Relaxed structures: CoSn2

In CoSn2, every Co atom was replaced by Ir or Pt. Each began in the structure of CoSn2, and the atoms and the lattice relaxed within its symmetry.

CoSn2 (I4/mcm), relaxed in HSEsol+SOC:
{"group": "I4/mcm", "cell": {"a": 6.204, "c": 5.359}, "sites": [["Co", "4a", 0, 0, 0.25], ["Sn", "8h", 0.1675, 0.3325, 0.5]]}

IrSn2 (I4/mcm), unstable to distortion according to a learned potential, relaxed in r2SCAN+rVV10:
{"group": "I4/mcm", "cell": {"a": 6.422, "c": 5.71}, "sites": [["Ir", "4a", 0, 0, 0.25], ["Sn", "8h", 0.1595, 0.3405, 0.5]]}

IrSn2 (I4/mcm), unstable to distortion according to a learned potential, relaxed in HSEsol+SOC:
{"group": "I4/mcm", "cell": {"a": 6.375, "c": 5.65}, "sites": [["Ir", "4a", 0, 0, 0.25], ["Sn", "8h", 0.1596, 0.3404, 0.5]]}

PtSn2 (I4/mcm), relaxed in r2SCAN+rVV10:
{"group": "I4/mcm", "cell": {"a": 6.586, "c": 5.758}, "sites": [["Pt", "4a", 0, 0, 0.25], ["Sn", "8h", 0.1588, 0.3412, 0.5]]}

PtSn2 (I4/mcm), relaxed in HSE06:
{"group": "I4/mcm", "cell": {"a": 6.632, "c": 5.705}, "sites": [["Pt", "4a", 0, 0, 0.25], ["Sn", "8h", 0.1587, 0.3413, 0.5]]}

PtSn2 (I4/mcm), relaxed in HSEsol+SOC:
{"group": "I4/mcm", "cell": {"a": 6.534, "c": 5.689}, "sites": [["Pt", "4a", 0, 0, 0.25], ["Sn", "8h", 0.1583, 0.3417, 0.5]]}

IrSn2 (I4/mcm), held on the lattice of CoSn2, relaxed in r2SCAN+rVV10:
{"group": "I4/mcm", "cell": {"a": 6.285, "c": 5.404}, "sites": [["Ir", "4a", 0, 0, 0.25], ["Sn", "8h", 0.1575, 0.3425, 0.5]]}

IrSn2 (I4/mcm), held on the lattice of CoSn2, relaxed in HSE06:
{"group": "I4/mcm", "cell": {"a": 6.267, "c": 5.407}, "sites": [["Ir", "4a", 0, 0, 0.25], ["Sn", "8h", 0.1579, 0.3421, 0.5]]}

IrSn2 (I4/mcm), held on the lattice of CoSn2, relaxed in HSEsol+SOC:
{"group": "I4/mcm", "cell": {"a": 6.203, "c": 5.361}, "sites": [["Ir", "4a", 0, 0, 0.25], ["Sn", "8h", 0.1575, 0.3425, 0.5]]}
